Relaxed structures: Sc2TaNbN4

Films of Sc2TaNbN4 with (11-20) faces were cut to different thicknesses. Each has the bulk's composition, and bare surfaces. The in-plane lattice was held at the bulk's, and all atoms relaxed.

The (11-20) surface of Sc2TaNbN4 (P-6m2), 4.6 Å film, relaxed in PBE (VASP):
24
Lattice="10.6249 0 0 0 5.3307 0 0 0 16.0776" pbc="T T F"
Sc 2.647 2.66 6.494
Sc 7.977 2.66 6.494
Ta 0 0.403 6.633
N 3.948 0.981 6.55
N 6.677 0.981 6.55
N 1.363 4.355 6.554
N 9.261 4.355 6.554
Nb 5.312 4.942 6.629
N 1.374 1.721 8.039
N 9.251 1.721 8.039
Nb 5.312 2.025 8.039
Ta 0 3.315 8.039
N 3.923 3.598 8.039
N 6.702 3.598 8.039
Sc 2.664 5.325 8.039
Sc 7.96 5.325 8.039
Ta 0 0.403 9.444
Nb 5.312 4.942 9.448
N 3.948 0.981 9.527
N 6.677 0.981 9.527
N 1.363 4.355 9.523
N 9.261 4.355 9.523
Sc 2.647 2.66 9.584
Sc 7.977 2.66 9.584

The (11-20) surface of Sc2TaNbN4 (P-6m2), 6.2 Å film, relaxed in PBE (VASP):
32
Lattice="10.6249 0 0 0 5.3307 0 0 0 17.6164" pbc="T T F"
Sc 2.647 2.658 6.518
Sc 7.978 2.658 6.518
Ta 0 0.454 6.641
N 3.954 0.955 6.582
N 6.671 0.955 6.582
N 1.369 4.385 6.587
N 9.256 4.385 6.587
Nb 5.312 4.872 6.628
N 1.338 1.707 7.965
N 9.287 1.707 7.965
Nb 5.312 1.951 8.019
Ta 0 3.389 8.039
N 3.968 3.621 7.958
N 6.657 3.621 7.958
Sc 2.672 5.33 8.007
Sc 7.952 5.33 8.007
Ta 0 0.723 9.577
Sc 2.672 2.665 9.61
Sc 7.952 2.665 9.61
Nb 5.312 4.617 9.598
N 3.968 0.955 9.658
N 6.657 0.955 9.658
N 1.338 4.372 9.651
N 9.287 4.372 9.651
N 1.369 1.719 11.029
N 9.256 1.719 11.029
Nb 5.312 2.207 10.988
Ta 0 3.119 10.976
N 3.954 3.62 11.034
N 6.671 3.62 11.034
Sc 2.647 5.323 11.099
Sc 7.978 5.323 11.099

The (11-20) surface of Sc2TaNbN4 (P-6m2), 7.7 Å film, relaxed in PBE (VASP):
40
Lattice="10.6249 0 0 0 5.3307 0 0 0 19.1552" pbc="T T F"
Sc 2.65 2.659 6.495
Sc 7.974 2.659 6.495
Ta 0 0.49 6.63
N 3.966 0.94 6.575
N 6.659 0.94 6.575
N 1.361 4.403 6.581
N 9.264 4.403 6.581
Nb 5.312 4.835 6.611
N 1.344 1.734 7.988
N 9.281 1.734 7.988
Nb 5.312 1.914 8.02
Ta 0 3.429 8.035
N 3.962 3.595 7.982
N 6.663 3.595 7.982
Sc 2.672 5.329 8.014
Sc 7.953 5.329 8.014
Ta 0 0.779 9.578
N 3.999 0.971 9.578
N 6.626 0.971 9.578
Sc 2.667 2.666 9.578
Sc 7.958 2.666 9.578
N 1.313 4.353 9.578
N 9.312 4.353 9.578
Nb 5.312 4.544 9.578
Nb 5.312 1.914 11.135
Ta 0 3.429 11.12
Sc 2.672 5.329 11.142
Sc 7.953 5.329 11.142
N 1.344 1.734 11.168
N 9.281 1.734 11.168
N 3.962 3.595 11.174
N 6.663 3.595 11.174
Ta 0 0.49 12.525
Nb 5.312 4.835 12.545
N 3.966 0.94 12.581
N 6.659 0.94 12.581
N 1.361 4.403 12.574
N 9.264 4.403 12.574
Sc 2.65 2.659 12.66
Sc 7.974 2.659 12.66
